Relaxed structures: K2TaNbSe6

In K2TaNbSe6 at 4 GPa, every K atom was replaced by H or Na. Each began in the structure of K2TaNbSe6, and the atoms and the lattice relaxed at 4 GPa within its symmetry.

K2TaNbSe6 (Fm-3m), at 4 GPa, relaxed in PBE+rVV10L (VASP):
{"group": "Fm-3m", "cell": {"a": 10.034}, "sites": [["K", "8c", 0.25, 0.25, 0.25], ["Nb", "4b", 0, 0, 0.5], ["Se", "24e", 0, 0, 0.2493], ["Ta", "4a", 0, 0, 0]]}

K2TaNbSe6 (Fm-3m), at 4 GPa, relaxed in WC (SIESTA):
{"group": "Fm-3m", "cell": {"a": 9.986}, "sites": [["K", "8c", 0.25, 0.25, 0.25], ["Nb", "4a", 0, 0, 0], ["Se", "24e", 0, 0, 0.2506], ["Ta", "4b", 0, 0, 0.5]]}

H2TaNbSe6 (Fm-3m), at 4 GPa, relaxed in r2SCAN (our DFT code):
{"group": "Fm-3m", "cell": {"a": 9.818}, "sites": [["H", "8c", 0.25, 0.25, 0.25], ["Nb", "4b", 0, 0, 0.5], ["Se", "24e", 0, 0, 0.2496], ["Ta", "4a", 0, 0, 0]]}

H2TaNbSe6 (Fm-3m), at 4 GPa, relaxed in PBEsol (our DFT code):
{"group": "Fm-3m", "cell": {"a": 9.74}, "sites": [["H", "8c", 0.25, 0.25, 0.25], ["Nb", "4b", 0, 0, 0.5], ["Se", "24e", 0, 0, 0.2498], ["Ta", "4a", 0, 0, 0]]}

H2TaNbSe6 (Fm-3m), at 4 GPa, relaxed in WC (SIESTA):
{"group": "Fm-3m", "cell": {"a": 9.807}, "sites": [["H", "8c", 0.25, 0.25, 0.25], ["Nb", "4a", 0, 0, 0], ["Se", "24e", 0, 0, 0.2504], ["Ta", "4b", 0, 0, 0.5]]}

Na2TaNbSe6 (Fm-3m), at 4 GPa, relaxed in r2SCAN (our DFT code):
{"group": "Fm-3m", "cell": {"a": 9.964}, "sites": [["Na", "8c", 0.25, 0.25, 0.25], ["Nb", "4b", 0, 0, 0.5], ["Se", "24e", 0, 0, 0.2495], ["Ta", "4a", 0, 0, 0]]}

Na2TaNbSe6 (Fm-3m), at 4 GPa, relaxed in PBEsol (our DFT code):
{"group": "Fm-3m", "cell": {"a": 9.893}, "sites": [["Na", "8c", 0.25, 0.25, 0.25], ["Nb", "4b", 0, 0, 0.5], ["Se", "24e", 0, 0, 0.2497], ["Ta", "4a", 0, 0, 0]]}

Na2TaNbSe6 (Fm-3m), at 4 GPa, relaxed in PBE+rVV10L (VASP):
{"group": "Fm-3m", "cell": {"a": 9.984}, "sites": [["Na", "8c", 0.25, 0.25, 0.25], ["Nb", "4a", 0, 0, 0], ["Se", "24e", 0, 0, 0.2506], ["Ta", "4b", 0, 0, 0.5]]}

Na2TaNbSe6 (Fm-3m), at 4 GPa, relaxed in WC (SIESTA):
{"group": "Fm-3m", "cell": {"a": 9.949}, "sites": [["Na", "8c", 0.25, 0.25, 0.25], ["Nb", "4b", 0, 0, 0.5], ["Se", "24e", 0, 0, 0.2494], ["Ta", "4a", 0, 0, 0]]}
